Relaxed structures: ZrSnSe4

Sheets with different numbers of (001) layers were taken from layered ZrSnSe4, stacked as in the bulk. Indices refer to the conventional cell of the ordered crystal (Pmn21). On the hexagonal axes of the simpler crystal in which Zr and Sn aren't told apart, (001) is of the type {0001}. Each sheet stands free in vacuum, and its atoms and in-plane lattice relaxed.

ZrSnSe4 (Pmn21), relaxed in rVV10 (our DFT code):
{"group": "Pmn2_1", "cell": {"a": 3.849, "b": 6.889, "c": 12.206}, "sites": [["Se", "2a", 0, 0.0777, 0.3645], ["Se", "2a", 0, 0.405, 0.8615], ["Se", "2a", 0, 0.7512, 0.1244], ["Se", "2a", 0, 0.7627, 0.6247], ["Sn", "2a", 0, 0.4213, 0.4927], ["Zr", "2a", 0, 0.0816, 0.9944]]}

ZrSnSe4 (Pmn21), relaxed in optB88-vdW (CP2K):
{"group": "Pmn2_1", "cell": {"a": 3.838, "b": 6.852, "c": 12.363}, "sites": [["Se", "2a", 0, 0.0765, 0.3662], ["Se", "2a", 0, 0.4045, 0.8636], ["Se", "2a", 0, 0.7518, 0.1225], ["Se", "2a", 0, 0.7652, 0.6229], ["Sn", "2a", 0, 0.4216, 0.4929], ["Zr", "2a", 0, 0.0811, 0.9942]]}

A sheet of ZrSnSe4 (Pmn21), 1 layer, relaxed in r2SCAN+D3(BJ) (our DFT code):
6
Lattice="3.7908 0 0 0 6.6785 0 0 0 16.2111" pbc="T T F"
Se 1.895 2.786 6.543
Se 0 6.146 6.533
Zr 1.895 0.535 8.113
Sn 0 3.874 8.113
Se 0 1.602 9.692
Se 1.895 4.962 9.682

A sheet of ZrSnSe4 (Pmn21), 1 layer, relaxed in rVV10 (our DFT code):
6
Lattice="3.8018 0 0 0 6.8472 0 0 0 16.2111" pbc="T T F"
Se 1.901 2.789 6.501
Se 0 6.314 6.492
Zr 1.901 0.548 8.113
Sn 0 3.972 8.113
Se 0 1.63 9.733
Se 1.901 5.154 9.724

A sheet of ZrSnSe4 (Pmn21), 1 layer, relaxed in optB88-vdW (CP2K):
6
Lattice="3.8005 0 0 0 6.8005 0 0 0 16.2111" pbc="T T F"
Se 1.9 2.772 6.505
Se 0 6.285 6.499
Zr 1.9 0.544 8.113
Sn 0 3.945 8.113
Se 0 1.604 9.726
Se 1.9 5.117 9.72

A sheet of ZrSnSe4 (Pmn21), 2 layers, relaxed in r2SCAN+D3(BJ) (our DFT code):
12
Lattice="3.7901 0 0 0 6.6794 0 0 0 22.3178" pbc="T T F"
Se 1.895 2.808 6.463
Se 0 6.159 6.451
Zr 1.895 0.557 8.023
Sn 0 3.892 8.036
Se 0 1.62 9.602
Se 1.895 4.987 9.606
Se 1.895 0.518 12.725
Se 0 3.864 12.732
Sn 1.895 2.8 14.324
Zr 0 6.118 14.278
Se 0 1.688 15.87
Se 1.895 5.066 15.882

A sheet of ZrSnSe4 (Pmn21), 2 layers, relaxed in rVV10 (our DFT code):
12
Lattice="3.8109 0 0 0 6.8545 0 0 0 22.3178" pbc="T T F"
Se 1.905 2.833 6.448
Se 0 6.325 6.433
Zr 1.905 0.574 8.008
Sn 0 3.973 8.09
Se 0 1.633 9.66
Se 1.905 5.195 9.676
Se 1.905 0.509 12.674
Se 0 4.048 12.656
Sn 1.905 2.866 14.274
Zr 0 6.28 14.287
Se 0 1.687 15.88
Se 1.905 5.205 15.906

A sheet of ZrSnSe4 (Pmn21), 2 layers, relaxed in optB88-vdW (CP2K):
12
Lattice="3.8053 0 0 0 6.8142 0 0 0 22.3178" pbc="T T F"
Se 1.903 2.813 6.414
Se 0 6.301 6.397
Zr 1.903 0.566 7.97
Sn 0 3.946 8.055
Se 0 1.611 9.616
Se 1.903 5.167 9.633
Se 1.903 0.502 12.707
Se 0 4.008 12.709
Sn 1.903 2.865 14.346
Zr 0 6.25 14.291
Se 0 1.658 15.924
Se 1.903 5.198 15.93

A sheet of ZrSnSe4 (Pmn21), 3 layers, relaxed in r2SCAN+D3(BJ) (our DFT code):
18
Lattice="3.7898 0 0 0 6.6793 0 0 0 28.4244" pbc="T T F"
Se 1.895 2.799 6.39
Se 0 6.152 6.379
Zr 1.895 0.549 7.952
Sn 0 3.884 7.963
Se 0 1.612 9.53
Se 1.895 4.979 9.534
Se 1.895 0.536 12.645
Se 0 3.877 12.651
Sn 1.895 2.813 14.243
Zr 0 6.128 14.193
Se 0 1.698 15.792
Se 1.895 5.079 15.792
Se 1.895 2.791 18.91
Se 0 6.138 18.904
Zr 1.895 0.537 20.457
Sn 0 3.855 20.502
Se 1.895 4.967 22.047
Se 0 1.59 22.061

A sheet of ZrSnSe4 (Pmn21), 3 layers, relaxed in rVV10 (our DFT code):
18
Lattice="3.8359 0 0 0 6.8727 0 0 0 28.4244" pbc="T T F"
Se 1.918 2.862 6.505
Se 0 6.315 6.47
Zr 1.918 0.571 7.979
Sn 0 3.948 8.186
Se 0 1.599 9.678
Se 1.918 5.231 9.709
Se 1.918 0.536 12.642
Se 0 4.087 12.603
Sn 1.918 2.902 14.215
Zr 0 6.307 14.225
Se 0 1.708 15.817
Se 1.918 5.243 15.832
Se 1.918 2.732 18.72
Se 0 6.373 18.769
Sn 0 4.018 20.238
Zr 1.918 0.545 20.461
Se 1.918 5.098 21.915
Se 0 1.647 21.982

A sheet of ZrSnSe4 (Pmn21), 3 layers, relaxed in optB88-vdW (CP2K):
18
Lattice="3.8234 0 0 0 6.8367 0 0 0 28.4244" pbc="T T F"
Se 1.912 2.852 6.427
Se 0 6.309 6.381
Zr 1.912 0.563 7.895
Sn 0 3.922 8.109
Se 0 1.585 9.59
Se 1.912 5.212 9.62
Se 1.912 0.505 12.641
Se 0 4.051 12.608
Sn 1.912 2.868 14.216
Zr 0 6.259 14.225
Se 0 1.676 15.815
Se 1.912 5.212 15.83
Se 1.912 2.724 18.809
Se 0 6.366 18.856
Sn 0 4.023 20.309
Zr 1.912 0.56 20.551
Se 1.912 5.081 21.993
Se 0 1.629 22.071
